Relaxed structures: TiTaNbAl9

One point defect at a time was put into TiTaNbAl9: Al vacancy (next to 8 Al, 1 Nb, 2 Ta and 1 Ti); Al vacancy (next to 8 Al, 2 Ta and 2 Ti). The perfect cell has 36 atoms. Its lattice was held, and the atoms relaxed.

TiTaNbAl9 (Fmm2), relaxed in r2SCAN (VASP):
{"group": "Fmm2", "cell": {"a": 5.413, "b": 8.555, "c": 16.23}, "sites": [["Al", "4a", 0, 0, 0.1669], ["Al", "4a", 0, 0, 0.5013], ["Al", "4a", 0, 0, 0.8317], ["Al", "8b", 0.25, 0.25, 0.0835], ["Al", "8b", 0.25, 0.25, 0.2497], ["Al", "8b", 0.25, 0.25, 0.4168], ["Nb", "4a", 0, 0, 0.3338], ["Ta", "4a", 0, 0, 0.9995], ["Ti", "4a", 0, 0, 0.6666]]}

A neutral Al vacancy (next to 8 Al, 1 Nb, 2 Ta and 1 Ti) in TiTaNbAl9 (Fmm2), 36-atom cell, relaxed in r2SCAN (VASP):
{"group": "Fmm2", "cell": {"a": 8.555, "b": 16.24, "c": 16.23}, "sites": [["Al", "4a", 0, 0, 0.1669], ["Al", "4a", 0, 0, 0.834], ["Al", "8b", 0.25, 0.25, 0.0832], ["Al", "8b", 0.25, 0.25, 0.2498], ["Al", "8b", 0.25, 0.25, 0.4165], ["Al", "8c", 0, 0.1653, 0.6662], ["Al", "8c", 0, 0.1658, 0.3343], ["Al", "8c", 0, 0.166, 0.9992], ["Al", "16e", 0.244, 0.0824, 0.5822], ["Al", "16e", 0.2451, 0.0828, 0.4178], ["Al", "16e", 0.2498, 0.0834, 0.25], ["Nb", "4a", 0, 0, 0.6694], ["Nb", "8c", 0, 0.167, 0.1673], ["Ta", "4a", 0, 0, 0.9999], ["Ta", "8c", 0, 0.169, 0.4995], ["Ti", "4a", 0, 0, 0.3335], ["Ti", "8c", 0, 0.1666, 0.833]]}

A neutral Al vacancy (next to 8 Al, 1 Nb, 2 Ta and 1 Ti) in TiTaNbAl9 (Fmm2), 36-atom cell, relaxed in PBE (VASP):
{"group": "Fmm2", "cell": {"a": 8.618, "b": 16.336, "c": 16.324}, "sites": [["Al", "4a", 0, 0, 0.167], ["Al", "4a", 0, 0, 0.834], ["Al", "8b", 0.25, 0.25, 0.0833], ["Al", "8b", 0.25, 0.25, 0.2499], ["Al", "8b", 0.25, 0.25, 0.4164], ["Al", "8c", 0, 0.1654, 0.6664], ["Al", "8c", 0, 0.1657, 0.3342], ["Al", "8c", 0, 0.1659, 0.9991], ["Al", "16e", 0.2435, 0.0822, 0.5821], ["Al", "16e", 0.2443, 0.0826, 0.4178], ["Al", "16e", 0.2499, 0.0834, 0.25], ["Nb", "4a", 0, 0, 0.6694], ["Nb", "8c", 0, 0.167, 0.1673], ["Ta", "4a", 0, 0, 0], ["Ta", "8c", 0, 0.169, 0.4996], ["Ti", "4a", 0, 0, 0.3332], ["Ti", "8c", 0, 0.1667, 0.8329]]}

A neutral Al vacancy (next to 8 Al, 2 Ta and 2 Ti) in TiTaNbAl9 (Fmm2), 36-atom cell, relaxed in r2SCAN (VASP):
35
Lattice="0 8.5554 0 0 -4.2777 -8.1152 -8.1202 -4.2777 0" pbc="T T T"
Ta -5.389 -4.323 -8.094
Ta -0.025 -4.232 -8.094
Ta -2.707 0 -8.111
Al -6.767 -2.139 -6.925
Al -4.074 -2.146 -6.771
Al -1.35 -2.131 -6.763
Al -4.063 2.131 -6.763
Al -1.339 2.146 -6.771
Al -6.767 -6.417 -6.742
Al -5.421 -4.27 -5.39
Al -8.113 -0.008 -5.39
Nb -5.405 -0.002 -5.409
Al -2.707 0 -5.389
Nb -0.008 0.002 -5.409
Nb -2.707 4.278 -5.401
Al -6.767 -2.139 -4.099
Al -4.058 -2.123 -4.056
Al -1.355 2.123 -4.056
Al -1.339 -2.144 -4.04
Al -6.767 2.139 -3.993
Al -4.074 2.144 -4.04
Al -8.095 -4.34 -2.676
Ti -5.404 -4.262 -2.72
Ti -2.707 0 -2.702
Al -5.439 0.063 -2.676
Al -2.707 4.278 -2.7
Ti -0.01 4.262 -2.72
Al -6.767 -2.139 -1.355
Al -4.028 -2.14 -1.35
Al -1.385 2.14 -1.35
Al -4.163 2.128 -1.339
Al -1.251 6.428 -1.339
Al -8.087 0.034 -0.036
Al -2.707 0 -0.012
Al -5.447 4.244 -0.036

A neutral Al vacancy (next to 8 Al, 2 Ta and 2 Ti) in TiTaNbAl9 (Fmm2), 36-atom cell, relaxed in PBE (VASP):
35
Lattice="0 8.618 0 0 -4.309 -8.162 -8.1678 -4.309 0" pbc="T T T"
Ta -2.723 0 -8.158
Ta -5.419 -4.357 -8.138
Ta -0.026 -4.261 -8.138
Al -6.806 -2.155 -6.977
Al -6.806 -6.464 -6.773
Al -4.097 -2.161 -6.809
Al -1.358 -2.145 -6.801
Al -4.087 2.145 -6.801
Al -1.348 2.161 -6.809
Al -5.453 -4.301 -5.418
Al -8.16 -0.008 -5.418
Nb -5.437 -0.002 -5.44
Al -2.723 0 -5.417
Nb -0.008 0.002 -5.44
Nb -2.723 4.309 -5.434
Al -6.806 -2.155 -4.125
Al -1.347 -2.161 -4.064
Al -4.084 -2.138 -4.078
Al -1.362 2.138 -4.078
Al -4.098 2.161 -4.064
Al -6.806 2.155 -3.991
Al -8.136 -4.375 -2.69
Ti -5.43 -4.285 -2.74
Ti -2.723 0 -2.719
Al -5.477 0.066 -2.69
Al -2.723 4.309 -2.718
Ti -0.015 4.285 -2.74
Al -6.806 -2.155 -1.364
Al -4.047 -2.155 -1.36
Al -1.398 2.155 -1.36
Al -4.207 2.146 -1.35
Al -1.238 6.472 -1.35
Al -8.132 0.039 -0.042
Al -2.723 0 -0.016
Al -5.481 4.27 -0.042
